BaSrCu2P2 (P-3m1)

This crystal was derived from BaSrAg2P2 (P-3m1) by replacing Ag by Cu.

Method
The geometry is from r2SCAN (500 eV cutoff) under symmetry constraints. Values from PBEsol, the machine-learned potential PET-OMAD-S and the hybrid HSE06 follow a separate relaxation.

Computing times, on virtual CPUs of a shared AMD EPYC server
Method | k-points | One run
r2SCAN | 10×10×5 | 66 s on 1 CPU
PBEsol | 10×10×5 | 36 s on 1 CPU
r2SCAN+D4+SOC | 10×10×5 | 1.8 min on 1 CPU
HSE06 | 10×10×5 | 47 s on 8 CPUs
PET-OMAD-S | n/a | under 1 s on 1 CPU
One run is the wall time to compute the 6-atom cell from scratch, at fixed geometry with those k-points, plus any analysis of its bands, orbitals and charges, which differs between methods.

The formation energy's elemental references include orthorhombic P. The density of states is a broadened average over interpolated bands, and can be 20% or more from the value at the Fermi level itself.

Structure
Trigonal, P-3m1 (No. 164), with a = 4.145 Å, c = 8.863 Å
P 2d (2/3, 1/3, 0.262)
Sr 1b (0, 0, 1/2)
Cu 2d (1/3, 2/3, 0.262)
Ba 1a (0, 0, 0)

Properties
Formation energy (eV/atom): r2SCAN gives −0.923, PBEsol gives −0.821, PET-OMAD-S gives −0.806, HSE06 gives −0.905
Volume per atom (Å³): r2SCAN gives 21.98, PBEsol gives 21.20, PET-OMAD-S gives 21.27, HSE06 gives 22.19
Bulk modulus (GPa): PBEsol gives 71, PET-OMAD-S gives 64, HSE06 gives 64
Density of states at E_F (states/eV per atom): r2SCAN gives 0.14, PBEsol gives 0.22
Shear modulus (GPa): PBEsol gives 44, PET-OMAD-S gives 42, HSE06 gives 46
Debye temperature from elasticity (K): PBEsol gives 341, PET-OMAD-S gives 331, HSE06 gives 350
Highest phonon at Γ (cm⁻¹): r2SCAN gives 244, PBEsol gives 262, PET-OMAD-S gives 254, HSE06 gives 243

It has no band gap in r2SCAN.

Stability
At 0 K, r2SCAN finds no imaginary vibration at the zone centre.